GeSiO3 (P2/c)

GeSiO3 was modelled from SnSiO3 (P2/c) by replacing Sn by Ge.

Our DFT code relaxed the cell in PBEsol, with our DFT code's soft PAW datasets, plane waves to 420 eV, Gaussian smearing of 0.02 eV. That geometry also served for the hybrid HSE06 (our DFT code). A copy was also relaxed with the machine-learned potential SevenNet-0.

Computing times, on virtual CPUs of a shared AMD EPYC server
Method | k-points | One run
PBEsol (our DFT code) | 2×3×2 | 1.7 min on 2 CPUs
r2SCAN (our DFT code) | 2×3×2 | 51 s on 4 CPUs
SCAN+rVV10 (VASP) | 2×3×2 | not given
DD-RSH-CAM (our DFT code) | 1×2×1 | 52 s on 4 CPUs
HSE06 (our DFT code) | 2×3×2 | 82 s on 8 CPUs
SevenNet-0 | n/a | under 1 s on 1 CPU
One run is the wall time to compute the 60-atom cell from scratch, at fixed geometry with those k-points, plus any analysis of its bands, orbitals and charges, which differs between methods. One run of DD-RSH-CAM (our DFT code) leaves out the run for its permittivity. Semilocal runs correct the energies, forces and stresses of HSE06 (our DFT code) for a coarse k-mesh, and a single run's time leaves them out.

The HSE06 k-mesh is coarse, which can put its gap about 0.05 eV off.

The crystal is monoclinic, P2/c (No. 13), with a = 11.397 Å, b = 6.808 Å, c = 12.771 Å, β = 121.1°. Its sites are O 4g (0.2581, 0.594, 0.1576), 4g (0.1896, 0.256, 0.0259), 4g (0.5958, 0.317, 0.1084), 4g (0.3467, 0.039, 0.7794), 4g (0.3966, 0.054, 0.0387), 2f (1/2, 0.233, 1/4), 4g (0.2812, 0.645, 0.3791), 2c (0, 1/2, 0), 4g (0.1423, 0.289, 0.2052), 4g (0.1484, 0.015, 0.8446); Si 4g (0.1503, 0.417, 0.0981), 4g (0.5400, 0.139, 0.1546), 4g (0.2528, 0.169, 0.9470); Ge 4g (0.4053, 0.666, 0.3089), 4g (0.1319, 0.004, 0.6892), 4g (0.2427, 0.357, 0.3925).

At 0 K, PBEsol finds no imaginary vibration at the zone centre.

Property | Method and value
Band gap (eV) | PBEsol gives 3.38, HSE06 gives 4.50
Formation energy (eV/atom) | PBEsol gives −2.148, SevenNet-0 gives −2.151
Volume per atom (Å³) | PBEsol gives 14.14, SevenNet-0 gives 14.82
Mean static permittivity | PBEsol gives 10.0

In PBEsol the gap is direct; the valence edge is mainly O p and Ge s. The hybrid DD-RSH-CAM in our DFT code disagrees on the band gap, giving 5.66 eV.